Be2Zn2TeSe3 (C2)

This crystal was derived from BeZnTe2 (I-42d) by replacing 75% of the Te by Se in an ordered pattern.

The geometry is from HSE06 (our DFT code, 420 eV cutoff) under symmetry constraints. Single-point runs followed with SCAN (GPAW). Values from r2SCAN (our DFT code) and the machine-learned potential PET-MAD-S 1.6 follow a separate relaxation.

Computing times, on virtual CPUs of a shared AMD EPYC server
Method | k-points | One run
HSE06 (our DFT code) | 4×4×4 | 83 s on 2 CPUs
r2SCAN (our DFT code) | 6×6×6 | 2 min on 1 CPU
SCAN (GPAW) | 6×6×6 | not given
PET-MAD-S 1.6 | n/a | under 1 s on 1 CPU
One run is the wall time to compute the 8-atom cell from scratch, at fixed geometry with those k-points, plus any analysis of its bands, orbitals and charges, which differs between methods. Semilocal runs correct the energies, forces and stresses of HSE06 (our DFT code) for a coarse k-mesh, and a single run's time leaves them out.

Spin-orbit coupling is left out of the properties listed below, though the crystal holds Te.

{"space_group": "C2 (No. 5)", "abc_angstrom": [12.223, 5.561, 5.571], "angles": [90, 116.5, 90], "sites": [["Be", "4c", 0.3695, 0.1367, 0.1061], ["Zn", "4c", 0.1291, 0.1117, 0.3683], ["Se", "4c", 0.2499, 0.3767, 0.2167], ["Se", "2a", 0, 0.8427, 0], ["Te", "2b", 0, 0.4072, 0.5]]}

Be has 3 Se at 2.25 to 2.26 and 1 Te at 2.42 Å; Zn has 3 Se at 2.46 to 2.49 and 1 Te at 2.60 Å.

At 0 K, HSE06 finds no imaginary vibration at the zone centre. Its HSE06 energy of mixing from BeZnTe2 and BeZnSe2 in the I-42d structure is +19 meV/atom.

Property | Method and value
Band gap (eV) | HSE06 gives 2.94, r2SCAN gives 2.53, SCAN gives 2.46
Formation energy (eV/atom) | HSE06 gives −0.787, r2SCAN gives −0.770, PET-MAD-S 1.6 gives −0.793
Volume per atom (Å³) | HSE06 gives 21.18, r2SCAN gives 21.11, PET-MAD-S 1.6 gives 21.08
Bulk modulus (GPa) | PET-MAD-S 1.6 gives 63
Harmonic-mean electron mass (m_e) | r2SCAN gives 0.258
Harmonic-mean hole mass (m_e) | r2SCAN gives 0.33

In HSE06 the gap is direct.